Monoclinic RhPt2Te6 from first principles

This crystal was modelled from IrPt2Te6 (C2/m; itself made from PtTe2 by substitution) by replacing Ir by Rh.

Method
PBE: plane-wave DFT (GPAW), gave the structure
PET-OMAD-S: machine-learned potential, relaxed for itself

Computing times, on virtual CPUs of a shared server
Method | k-points | One run
PBE (GPAW) | 7×6×7 | 4.3 min on 8 CPUs
r2SCAN (VASP) | 7×6×7 | not given
PET-OMAD-S | n/a | under 1 s on 1 CPU
One run is the wall time to compute the 9-atom cell from scratch, at fixed geometry with those k-points, plus any analysis of its bands, orbitals and charges, which differs between methods.

The density of states is a broadened average over interpolated bands, and can be 20% or more from the value at the Fermi level itself.

Structure
The crystal is monoclinic (C2/m). Its primitive cell in POSCAR format:
RhPt2Te6
1.0
0 4.0561 0
0.0027 0 5.3344
10.5493 -2.0281 0.0052
Te Rh Pt
6 1 2
Direct
0.2778 0.2546 0.5556
0.7222 0.7454 0.4444
0.609 0.25 0.2179
0.0538 0.7496 0.1075
0.9462 0.2504 0.8925
0.391 0.75 0.7821
0.5 0 0
0.8335 0.0014 0.6671
0.1665 0.9986 0.3329

Properties
Property | PBE | PET-OMAD-S
Formation energy (eV/atom) | −0.415 | −0.393
Volume per atom (Å³) | 25.36 | 24.12
Bulk modulus (GPa) | n/a | 63
Density of states at E_F (states/eV per atom) | 0.25 | n/a

It has no band gap in PBE.

Stability
At 0 K, PET-OMAD-S finds no imaginary vibration in a supercell of 72 atoms.